Relaxed structures: GeC

Biaxial strain was applied to GeC in the (0001) plane. Positive strain is tensile. The atoms and the rest of the lattice relaxed, so that the only stress is the imposed one.

GeC (P63mc), -0.75% biaxial strain in the (0001) plane, relaxed in PBEsol (VASP):
{"group": "P6_3mc", "cell": {"a": 3.193, "c": 5.303}, "sites": [["C", "2b", "1/3", "2/3", 0.3748], ["Ge", "2b", "1/3", "2/3", 0.0012]]}

GeC (P63mc), -0.75% biaxial strain in the (0001) plane, relaxed in LDA (Quantum ESPRESSO):
{"group": "P6_3mc", "cell": {"a": 3.17, "c": 5.267}, "sites": [["C", "2b", "1/3", "2/3", 0.3747], ["Ge", "2b", "1/3", "2/3", 0.0013]]}

GeC (P63mc), -1.5% biaxial strain in the (0001) plane, relaxed in PBEsol (VASP):
{"group": "P6_3mc", "cell": {"a": 3.169, "c": 5.312}, "sites": [["C", "2b", "1/3", "2/3", 0.3743], ["Ge", "2b", "1/3", "2/3", 0.0017]]}

GeC (P63mc), -1.5% biaxial strain in the (0001) plane, relaxed in LDA (Quantum ESPRESSO):
{"group": "P6_3mc", "cell": {"a": 3.146, "c": 5.276}, "sites": [["C", "2b", "1/3", "2/3", 0.3741], ["Ge", "2b", "1/3", "2/3", 0.0019]]}

GeC (P63mc), -2.25% biaxial strain in the (0001) plane, relaxed in PBEsol (VASP):
{"group": "P6_3mc", "cell": {"a": 3.145, "c": 5.321}, "sites": [["C", "2b", "1/3", "2/3", 0.3736], ["Ge", "2b", "1/3", "2/3", 0.0024]]}

GeC (P63mc), -2.25% biaxial strain in the (0001) plane, relaxed in LDA (Quantum ESPRESSO):
{"group": "P6_3mc", "cell": {"a": 3.122, "c": 5.285}, "sites": [["C", "2b", "1/3", "2/3", 0.3735], ["Ge", "2b", "1/3", "2/3", 0.0025]]}

GeC (P63mc), -2.25% biaxial strain in the (0001) plane, other dimensions held, relaxed in PBEsol (VASP):
{"group": "P6_3mc", "cell": {"a": 3.145, "c": 5.295}, "sites": [["C", "2b", "1/3", "2/3", 0.3739], ["Ge", "2b", "1/3", "2/3", 0.0021]]}

GeC (P63mc), -2.25% biaxial strain in the (0001) plane, other dimensions held, relaxed in LDA (Quantum ESPRESSO):
{"group": "P6_3mc", "cell": {"a": 3.122, "c": 5.258}, "sites": [["C", "2b", "1/3", "2/3", 0.3738], ["Ge", "2b", "1/3", "2/3", 0.0022]]}
